Relaxed structures: CdHgZn2Te4

In CdHgZn2Te4, one Hg atom in 4 was replaced by Al, Ga or Bi. All runs used one cell of 32 atoms, in which the atoms and the lattice relaxed.

CdHgZn2Te4 (Cm), relaxed in r2SCAN:
{"group": "Cm", "cell": {"a": 16.587, "b": 4.461, "c": 7.766, "beta": 117.52}, "sites": [["Cd", "2a", 0.0039, 0.5, 0.1735], ["Hg", "2a", 0.2444, 0.5, 0.0798], ["Te", "2a", 0.0531, 0.5, 0.871], ["Te", "2a", 0.0716, 0, 0.4204], ["Te", "2a", 0.3129, 0, 0.9675], ["Te", "2a", 0.3138, 0.5, 0.4902], ["Zn", "2a", 0.2537, 0, 0.5883], ["Zn", "2a", 0.4966, 0.5, 0.6594]]}

CdHgZn2Te4 (Cm), relaxed in PBEsol:
{"group": "Cm", "cell": {"a": 16.438, "b": 4.424, "c": 7.694, "beta": 117.58}, "sites": [["Cd", "2a", 0.0042, 0.5, 0.1741], ["Hg", "2a", 0.2445, 0.5, 0.0791], ["Te", "2a", 0.053, 0.5, 0.8713], ["Te", "2a", 0.0717, 0, 0.4207], ["Te", "2a", 0.3131, 0, 0.9679], ["Te", "2a", 0.3135, 0.5, 0.4895], ["Zn", "2a", 0.2538, 0, 0.588], ["Zn", "2a", 0.4963, 0.5, 0.6594]]}

Al substituting for Hg in CdHgZn2Te4 (Cm), 1 in 4, relaxed in r2SCAN:
32
Lattice="0 -8.9172 0 3.668 -4.4586 -6.8923 12.97 4.4586 6.7104" pbc="T T T"
Te 5.57 -11.247 -4.523
Te 5.57 -6.587 -4.523
Al 5.724 -4.459 -2.955
Hg 5.672 -8.917 -2.819
Zn 9.57 -6.699 -2.383
Zn 9.57 -2.218 -2.383
Zn 1.245 -8.917 -2.29
Zn 1.308 -4.459 -2.327
Te 8.127 -4.459 -1.789
Te 8.283 -8.917 -1.71
Te 3.752 -4.459 -1.057
Te 11.876 -6.669 -1.033
Te 11.876 -2.248 -1.033
Te 3.566 -8.917 -0.935
Zn 12.072 0 0.414
Zn 3.867 -6.72 0.526
Zn 12.147 -4.459 0.455
Zn 3.867 -2.197 0.526
Cd 15.969 -6.716 0.924
Cd 15.969 -2.201 0.924
Cd 7.655 -4.459 1.035
Cd 7.7 0 1.046
Te 14.426 0 1.723
Te 14.495 -4.459 1.759
Te 6.152 -6.699 1.856
Te 6.152 -2.218 1.856
Te 10.197 -4.459 2.199
Te 10.212 0 2.237
Hg 10.32 -2.239 3.95
Hg 10.32 2.239 3.95
Te 12.973 -2.21 5.09
Te 12.973 2.21 5.09

Al substituting for Hg in CdHgZn2Te4 (Cm), 1 in 4, relaxed in PBEsol:
32
Lattice="0 -8.874 0 3.6239 -4.437 -6.8357 12.8022 4.437 6.649" pbc="T T T"
Te 5.498 -11.181 -4.483
Te 5.498 -6.567 -4.483
Al 5.646 -4.437 -2.92
Hg 5.603 -8.874 -2.803
Zn 9.456 -6.666 -2.377
Zn 9.456 -2.208 -2.377
Zn 1.21 -8.874 -2.269
Zn 1.267 -4.437 -2.294
Te 8.058 -4.437 -1.776
Te 8.191 -8.874 -1.699
Te 11.755 -6.638 -1.044
Te 3.68 -4.437 -1.028
Te 11.755 -2.236 -1.044
Te 3.515 -8.874 -0.928
Zn 12.001 -4.437 0.43
Zn 11.926 0 0.388
Zn 3.806 -6.685 0.516
Zn 3.806 -2.189 0.516
Cd 15.752 -6.686 0.929
Cd 15.752 -2.188 0.929
Cd 7.546 -4.437 1.008
Cd 7.587 0 1.023
Te 14.311 -4.437 1.748
Te 14.237 0 1.72
Te 6.081 -6.665 1.829
Te 6.081 -2.209 1.829
Te 10.068 -4.437 2.187
Te 10.082 0 2.223
Hg 10.21 -2.227 3.893
Hg 10.21 2.227 3.893
Te 12.79 -2.204 5.061
Te 12.79 2.204 5.061

Al substituting for Hg in CdHgZn2Te4 (Cm), 1 in 4, relaxed in HSE06:
32
Lattice="0 -8.976 0 3.6523 -4.488 -6.8926 13.0137 4.488 6.7635" pbc="T T T"
Te 5.56 -11.323 -4.487
Te 5.56 -6.629 -4.487
Al 5.712 -4.488 -2.933
Hg 5.711 -8.976 -2.819
Zn 9.578 -6.742 -2.365
Zn 9.578 -2.233 -2.365
Zn 1.235 -8.976 -2.288
Zn 1.282 -4.488 -2.321
Te 8.124 -4.488 -1.766
Te 8.294 -8.976 -1.672
Te 3.577 -8.976 -0.954
Te 11.913 -6.714 -1.028
Te 3.739 -4.488 -1.048
Te 11.913 -2.262 -1.028
Zn 12.097 0 0.434
Zn 3.86 -6.773 0.528
Zn 12.168 -4.488 0.476
Zn 3.86 -2.202 0.528
Cd 16.005 -6.761 1.011
Cd 16.005 -2.215 1.011
Cd 7.667 -4.488 1.063
Cd 7.708 0 1.086
Te 14.525 -4.488 1.803
Te 14.458 0 1.774
Te 6.168 -6.741 1.863
Te 6.168 -2.235 1.863
Te 10.211 -4.488 2.256
Te 10.229 0 2.29
Hg 10.391 -2.25 3.973
Hg 10.391 2.25 3.973
Te 12.992 -2.229 5.162
Te 12.992 2.229 5.162

Ga substituting for Hg in CdHgZn2Te4 (Cm), 1 in 4, relaxed in r2SCAN:
32
Lattice="0 -8.8862 0 3.6737 -4.4431 -6.888 13.0276 4.4431 6.7257" pbc="T T T"
Te 5.59 -11.177 -4.539
Te 5.59 -6.596 -4.539
Hg 5.76 -8.886 -2.855
Ga 5.676 -4.443 -2.852
Zn 9.631 -6.661 -2.396
Zn 9.631 -2.225 -2.396
Zn 1.271 -8.886 -2.292
Zn 1.249 -4.443 -2.26
Te 8.251 -4.443 -1.789
Te 8.334 -8.886 -1.702
Te 11.965 -6.663 -1.066
Te 11.965 -2.223 -1.066
Te 3.618 -8.886 -0.985
Te 3.592 -4.443 -0.929
Zn 12.196 -4.443 0.432
Zn 12.166 0 0.438
Zn 3.834 -6.68 0.531
Zn 3.834 -2.206 0.531
Cd 16.048 -6.684 1.004
Cd 7.68 -4.443 0.984
Cd 16.048 -2.202 1.004
Cd 7.702 0 1.051
Te 6.161 -6.663 1.831
Te 14.518 -4.443 1.773
Te 6.161 -2.224 1.831
Te 14.483 0 1.796
Te 10.224 -4.443 2.189
Te 10.242 0 2.241
Hg 10.426 -2.243 3.942
Hg 10.426 2.243 3.942
Te 12.987 -2.232 5.138
Te 12.987 2.232 5.138

Ga substituting for Hg in CdHgZn2Te4 (Cm), 1 in 4, relaxed in PBEsol:
32
Lattice="0 -8.8116 0 3.6349 -4.4058 -6.8278 12.8952 4.4058 6.6697" pbc="T T T"
Te 5.531 -11.08 -4.502
Te 5.531 -6.543 -4.502
Hg 5.702 -8.812 -2.838
Ga 5.611 -4.406 -2.827
Zn 9.532 -6.607 -2.368
Zn 9.532 -2.205 -2.368
Zn 1.258 -8.812 -2.268
Zn 1.236 -4.406 -2.24
Te 8.163 -4.406 -1.77
Te 8.246 -8.812 -1.68
Te 11.846 -6.606 -1.055
Te 11.846 -2.205 -1.055
Te 3.586 -8.812 -0.978
Te 3.563 -4.406 -0.922
Zn 12.074 -4.406 0.428
Zn 12.039 0 0.431
Zn 3.8 -6.628 0.522
Zn 3.8 -2.184 0.522
Cd 15.88 -6.628 0.998
Cd 7.597 -4.406 0.976
Cd 15.88 -2.183 0.998
Cd 7.62 0 1.045
Te 6.1 -6.607 1.82
Te 14.371 -4.406 1.763
Te 6.1 -2.205 1.82
Te 14.333 0 1.784
Te 10.117 -4.406 2.171
Te 10.135 0 2.226
Hg 10.32 -2.225 3.904
Hg 10.32 2.225 3.904
Te 12.854 -2.212 5.1
Te 12.854 2.212 5.1

Ga substituting for Hg in CdHgZn2Te4 (Cm), 1 in 4, relaxed in HSE06:
32
Lattice="0 -8.9406 0 3.6595 -4.4703 -6.8986 13.0415 4.4703 6.7702" pbc="T T T"
Te 5.572 -11.206 -4.528
Te 5.572 -6.675 -4.528
Ga 5.668 -4.47 -2.894
Hg 5.749 -8.941 -2.829
Zn 9.619 -6.7 -2.376
Zn 9.619 -2.24 -2.376
Zn 1.256 -8.941 -2.296
Zn 1.249 -4.47 -2.268
Te 8.229 -4.47 -1.769
Te 8.317 -8.941 -1.681
Te 3.612 -8.941 -0.968
Te 11.968 -6.703 -1.044
Te 11.968 -2.237 -1.044
Te 3.614 -4.47 -0.941
Zn 3.842 -6.716 0.541
Zn 12.193 -4.47 0.46
Zn 3.842 -2.225 0.541
Zn 12.18 0 0.462
Cd 16.051 -6.715 1.029
Cd 7.686 -4.47 1.014
Cd 16.051 -2.226 1.029
Cd 7.708 0 1.077
Te 14.529 -4.47 1.804
Te 14.512 0 1.821
Te 6.178 -6.704 1.85
Te 6.178 -2.237 1.85
Te 10.224 -4.47 2.24
Te 10.248 0 2.279
Hg 10.426 -2.249 3.96
Hg 10.426 2.249 3.96
Te 12.985 -2.242 5.17
Te 12.985 2.242 5.17

Bi substituting for Hg in CdHgZn2Te4 (Cm), 1 in 4, relaxed in r2SCAN:
32
Lattice="0 -8.9136 0 3.7527 -4.4568 -6.8329 13.231 4.4568 6.6298" pbc="T T T"
Cd 3.083 -11.178 -5.611
Cd 3.083 -6.65 -5.611
Te 5.661 -11.327 -4.404
Te 5.661 -6.501 -4.404
Hg 5.899 -8.914 -2.957
Zn 9.947 -6.761 -2.527
Zn 9.947 -2.152 -2.527
Zn 1.3 -8.914 -2.269
Bi 5.678 -4.457 -2.109
Te 8.752 -4.457 -1.974
Te 8.532 -8.914 -1.828
Te 12.23 -6.717 -1.117
Te 12.23 -2.197 -1.117
Te 3.694 -8.914 -1.03
Te 3.102 -4.457 -0.532
Zn 12.428 -4.457 0.34
Zn 12.406 0 0.412
Zn 3.857 -6.788 0.58
Zn 3.857 -2.126 0.58
Cd 7.93 -4.457 0.74
Cd 7.849 0 0.921
Te 6.322 -6.636 1.627
Te 6.322 -2.278 1.627
Te 14.763 -4.457 1.705
Te 14.703 0 1.796
Te 10.421 -4.457 2.067
Te 10.402 0 2.15
Hg 10.587 -2.266 3.827
Hg 10.587 2.266 3.827
Zn 14.265 0 4.415
Te 13.119 -2.297 5.077
Te 13.119 2.297 5.077

Bi substituting for Hg in CdHgZn2Te4 (Cm), 1 in 4, relaxed in PBEsol:
32
Lattice="0 -8.8407 0 3.7102 -4.4204 -6.7511 13.0863 4.4204 6.5534" pbc="T T T"
Cd 3.067 -11.087 -5.533
Cd 3.067 -6.594 -5.533
Te 5.601 -11.26 -4.312
Te 5.601 -6.421 -4.312
Hg 5.823 -8.841 -2.923
Zn 9.845 -6.713 -2.506
Zn 9.845 -2.128 -2.506
Zn 1.287 -8.841 -2.245
Bi 5.573 -4.42 -1.995
Te 8.635 -4.42 -2.028
Te 8.437 -8.841 -1.82
Te 12.098 -6.662 -1.103
Te 12.098 -2.178 -1.103
Te 3.656 -8.841 -1.017
Te 2.992 -4.42 -0.432
Zn 12.304 -4.42 0.331
Zn 12.273 0 0.408
Zn 3.822 -6.744 0.588
Zn 3.822 -2.097 0.588
Cd 7.847 -4.42 0.665
Cd 7.768 0 0.9
Te 6.273 -6.573 1.589
Te 6.273 -2.267 1.589
Te 14.614 -4.42 1.681
Te 14.551 0 1.772
Te 10.296 -4.42 2.022
Te 10.288 0 2.13
Hg 10.469 -2.258 3.772
Hg 10.469 2.258 3.772
Zn 14.101 0 4.36
Te 12.974 -2.283 5.02
Te 12.974 2.283 5.02

Bi substituting for Hg in CdHgZn2Te4 (Cm), 1 in 4, relaxed in HSE06:
32
Lattice="0 -8.9297 0 3.7467 -4.4648 -6.8397 13.2442 4.4648 6.6554" pbc="T T T"
Cd 3.098 -11.191 -5.617
Cd 3.098 -6.669 -5.617
Te 5.659 -11.355 -4.377
Te 5.659 -6.504 -4.377
Hg 5.903 -8.93 -2.981
Zn 9.938 -6.765 -2.518
Zn 9.938 -2.164 -2.518
Zn 1.297 -8.93 -2.274
Bi 5.647 -4.465 -2.052
Te 8.728 -4.465 -1.971
Te 8.516 -8.93 -1.822
Te 12.243 -6.728 -1.114
Te 12.243 -2.202 -1.114
Te 3.706 -8.93 -1.038
Te 3.081 -4.465 -0.517
Zn 12.441 -4.465 0.353
Zn 12.428 0 0.422
Zn 3.859 -6.802 0.587
Zn 3.859 -2.128 0.587
Cd 7.933 -4.465 0.745
Cd 7.856 0 0.93
Te 6.336 -6.649 1.635
Te 6.336 -2.281 1.635
Te 14.787 -4.465 1.72
Te 14.736 0 1.802
Te 10.424 -4.465 2.089
Te 10.412 0 2.17
Hg 10.595 -2.271 3.834
Hg 10.595 2.271 3.834
Zn 14.269 0 4.42
Te 13.117 -2.299 5.096
Te 13.117 2.299 5.096
